Relaxed structures: Hf2Ti2N3

Films of Hf2Ti2N3 with (001) faces were cut to different thicknesses. Each has the bulk's composition, and bare surfaces. Indices refer to the conventional cell of the ordered crystal (C2/m). The in-plane lattice was held at the bulk's, and all atoms relaxed.

Hf2Ti2N3 (C2/m), relaxed in PBEsol:
{"group": "C2/m", "cell": {"a": 10.461, "b": 3.12, "c": 5.248, "beta": 105.0}, "sites": [["Hf", "4i", 0.1176, 0.5, 0.8532], ["N", "2a", 0, 0, 0], ["N", "4i", 0.2484, 0, 0.7502], ["Ti", "4i", 0.1427, 0, 0.3569]]}

Hf2Ti2N3 (C2/m), relaxed in r2SCAN+rVV10+SOC:
{"group": "C2/m", "cell": {"a": 10.527, "b": 3.128, "c": 5.255, "beta": 105.49}, "sites": [["Hf", "4i", 0.1158, 0.5, 0.8455], ["N", "2a", 0, 0, 0], ["N", "4i", 0.248, 0, 0.7535], ["Ti", "4i", 0.1424, 0, 0.3564]]}

The (001) surface of Hf2Ti2N3 (C2/m), 5.1 Å film, relaxed in r2SCAN:
7
Lattice="5.5048 0.0055 0 -0.8965 3.0056 0 0 0 16.6193" pbc="T T F"
Ti 2.278 0.679 6.608
N 3.073 2.553 6.972
Hf 4.957 1.479 7.521
N 1.313 0.392 8.31
Hf 2.277 2.316 9.098
N 4.162 1.241 9.647
Ti 0.348 0.104 10.011

The (001) surface of Hf2Ti2N3 (C2/m), 5.1 Å film, relaxed in PBEsol:
7
Lattice="5.4582 0 0 -0.8919 2.9902 0 0 0 16.6193" pbc="T T F"
Ti 2.281 0.68 6.626
N 3.052 2.539 6.937
Hf 4.906 1.463 7.551
N 1.302 0.388 8.31
Hf 2.264 2.303 9.068
N 4.117 1.228 9.682
Ti 0.322 0.096 9.993

The (001) surface of Hf2Ti2N3 (C2/m), 5.1 Å film, relaxed in r2SCAN+rVV10+SOC:
7
Lattice="5.4908 0.0057 0 -0.8941 2.9975 0 0 0 16.6193" pbc="T T F"
Ti 2.271 0.677 6.604
N 3.067 2.547 6.977
Hf 4.946 1.475 7.523
N 1.31 0.391 8.31
Hf 2.27 2.309 9.096
N 4.149 1.238 9.642
Ti 0.349 0.104 10.015

The (001) surface of Hf2Ti2N3 (C2/m), 10.1 Å film, relaxed in r2SCAN:
14
Lattice="5.5048 0.0055 0 -0.8965 3.0056 0 0 0 21.6883" pbc="T T F"
Ti 2.23 0.665 6.599
N 3.03 2.54 6.982
Hf 4.882 1.456 7.55
N 1.289 0.384 8.287
Hf 2.175 2.285 9.138
N 4.1 1.223 9.56
Ti 0.327 0.098 10.112
Ti 3.612 1.078 11.576
N 4.447 2.963 12.129
Hf 0.868 1.895 12.551
N 2.65 0.791 13.401
Hf 3.665 2.73 14.138
N 0.013 1.64 14.706
Ti 1.709 0.51 15.089

The (001) surface of Hf2Ti2N3 (C2/m), 10.1 Å film, relaxed in PBEsol:
14
Lattice="5.4582 0 0 -0.8919 2.9902 0 0 0 21.6883" pbc="T T F"
Ti 2.248 0.67 6.613
N 3.024 2.53 6.975
Hf 4.868 1.452 7.583
N 1.294 0.386 8.301
Hf 2.181 2.279 9.107
N 4.09 1.22 9.576
Ti 0.334 0.1 10.117
Ti 3.571 1.065 11.571
N 4.381 2.935 12.113
Hf 0.832 1.876 12.581
N 2.611 0.779 13.387
Hf 3.603 2.703 14.105
N -0.011 1.625 14.714
Ti 1.657 0.494 15.075

The (001) surface of Hf2Ti2N3 (C2/m), 10.1 Å film, relaxed in r2SCAN+rVV10+SOC:
14
Lattice="5.4908 0.0057 0 -0.8941 2.9975 0 0 0 21.6883" pbc="T T F"
Ti 2.227 0.664 6.601
N 3.025 2.534 6.989
Hf 4.874 1.454 7.558
N 1.288 0.384 8.291
Hf 2.172 2.28 9.141
N 4.092 1.221 9.562
Ti 0.331 0.099 10.115
Ti 3.599 1.073 11.574
N 4.434 2.955 12.126
Hf 0.864 1.89 12.547
N 2.641 0.788 13.398
Hf 3.652 2.721 14.13
N 0.01 1.635 14.699
Ti 1.702 0.508 15.087

The (001) surface of Hf2Ti2N3 (C2/m), 15.2 Å film, relaxed in r2SCAN:
21
Lattice="5.5048 0.0055 0 -0.8965 3.0056 0 0 0 26.7573" pbc="T T F"
Ti 2.216 0.661 6.595
N 3.015 2.536 6.977
Hf 4.867 1.452 7.547
N 1.274 0.38 8.285
Hf 2.164 2.282 9.131
N 4.091 1.22 9.555
Ti 0.312 0.093 10.108
Ti 3.588 1.07 11.569
N 4.405 2.95 12.124
Hf 0.801 1.876 12.604
N 2.626 0.783 13.379
Hf 3.555 2.697 14.153
N -0.049 1.622 14.634
Ti 1.664 0.496 15.188
Ti 4.941 1.474 16.649
N 1.162 0.347 17.202
Hf 2.192 2.29 17.627
N 3.979 1.187 18.472
Hf 0.386 0.115 19.211
N 1.341 2.037 19.78
Ti 3.037 0.906 20.163

The (001) surface of Hf2Ti2N3 (C2/m), 15.2 Å film, relaxed in PBEsol:
21
Lattice="5.4582 0 0 -0.8919 2.9902 0 0 0 26.7573" pbc="T T F"
Ti 2.25 0.671 6.614
N 3.027 2.531 6.977
Hf 4.872 1.453 7.586
N 1.297 0.387 8.303
Hf 2.187 2.281 9.106
N 4.096 1.222 9.579
Ti 0.336 0.1 10.117
Ti 3.571 1.065 11.569
N 4.362 2.929 12.114
Hf 0.792 1.864 12.635
N 2.603 0.777 13.379
Hf 3.523 2.679 14.123
N -0.047 1.614 14.643
Ti 1.636 0.488 15.189
Ti 4.871 1.453 16.64
N 1.111 0.331 17.178
Hf 2.127 2.263 17.652
N 3.91 1.166 18.454
Hf 0.335 0.1 19.172
N 1.287 2.012 19.78
Ti 2.957 0.882 20.143

The (001) surface of Hf2Ti2N3 (C2/m), 15.2 Å film, relaxed in r2SCAN+rVV10+SOC:
21
Lattice="5.4908 0.0057 0 -0.8941 2.9975 0 0 0 26.7573" pbc="T T F"
Ti 2.215 0.661 6.602
N 3.012 2.53 6.99
Hf 4.86 1.45 7.56
N 1.275 0.38 8.295
Hf 2.163 2.277 9.14
N 4.085 1.219 9.564
Ti 0.317 0.095 10.117
Ti 3.577 1.067 11.572
N 4.393 2.943 12.127
Hf 0.8 1.871 12.604
N 2.62 0.781 13.379
Hf 3.545 2.69 14.153
N -0.048 1.618 14.63
Ti 1.662 0.496 15.185
Ti 4.922 1.468 16.64
N 1.154 0.344 17.194
Hf 2.182 2.283 17.617
N 3.964 1.182 18.463
Hf 0.379 0.113 19.197
N 1.333 2.03 19.767
Ti 3.024 0.902 20.155
